Relaxed structures: Hf2TaPt9

One point defect at a time was put into Hf2TaPt9: Hf vacancy; Pt vacancy (site 2 of 4). The perfect cell has 24 atoms. Its lattice was held, and the atoms relaxed.

A neutral Hf vacancy in Hf2TaPt9 (P4/mmm), 24-atom cell, relaxed in r2SCAN:
{"group": "I4mm", "cell": {"a": 5.644, "c": 24.026}, "sites": [["Hf", "2a", 0, 0, 0.3315], ["Hf", "2a", 0, 0, 0.6677], ["Hf", "2a", 0, 0, 0.8269], ["Pt", "4b", 0, 0.5, 0.0003], ["Pt", "4b", 0, 0.5, 0.1655], ["Pt", "4b", 0, 0.5, 0.3345], ["Pt", "8c", 0.2469, 0.2469, 0.2484], ["Pt", "8c", 0.2483, 0.2483, 0.082], ["Pt", "8c", 0.2498, 0.2498, 0.9193], ["Ta", "2a", 0, 0, 0.0019], ["Ta", "2a", 0, 0, 0.5058]]}

A neutral Hf vacancy in Hf2TaPt9 (P4/mmm), 24-atom cell, relaxed in PBEsol:
{"group": "I4mm", "cell": {"a": 5.617, "c": 23.892}, "sites": [["Hf", "2a", 0, 0, 0.3314], ["Hf", "2a", 0, 0, 0.6677], ["Hf", "2a", 0, 0, 0.8273], ["Pt", "4b", 0, 0.5, 0.0004], ["Pt", "4b", 0, 0.5, 0.1656], ["Pt", "4b", 0, 0.5, 0.3343], ["Pt", "8c", 0.2469, 0.2469, 0.2483], ["Pt", "8c", 0.2481, 0.2481, 0.0823], ["Pt", "8c", 0.2498, 0.2498, 0.9191], ["Ta", "2a", 0, 0, 0.0019], ["Ta", "2a", 0, 0, 0.5055]]}

A neutral Pt vacancy (site 2 of 4) in Hf2TaPt9 (P4/mmm), 24-atom cell, relaxed in r2SCAN:
{"group": "Fmmm", "cell": {"a": 7.982, "b": 7.982, "c": 24.026}, "sites": [["Hf", "16n", 0.2408, 0, 0.0809], ["Pt", "4b", 0, 0, 0.5], ["Pt", "8c", 0, 0.25, 0.25], ["Pt", "8e", 0.25, 0.25, 0], ["Pt", "8i", 0, 0, 0.168], ["Pt", "8i", 0, 0, 0.3314], ["Pt", "16j", 0.25, 0.25, 0.1678], ["Pt", "16m", 0, 0.2495, 0.0839], ["Ta", "8d", 0.25, 0, 0.25]]}

A neutral Pt vacancy (site 2 of 4) in Hf2TaPt9 (P4/mmm), 24-atom cell, relaxed in PBEsol:
{"group": "Fmmm", "cell": {"a": 7.943, "b": 7.943, "c": 23.892}, "sites": [["Hf", "16n", 0.2405, 0, 0.0808], ["Pt", "4b", 0, 0, 0.5], ["Pt", "8c", 0, 0.25, 0.25], ["Pt", "8e", 0.25, 0.25, 0], ["Pt", "8i", 0, 0, 0.1678], ["Pt", "8i", 0, 0, 0.3315], ["Pt", "16j", 0.25, 0.25, 0.1678], ["Pt", "16m", 0, 0.2495, 0.4161], ["Ta", "8d", 0.25, 0, 0.25]]}
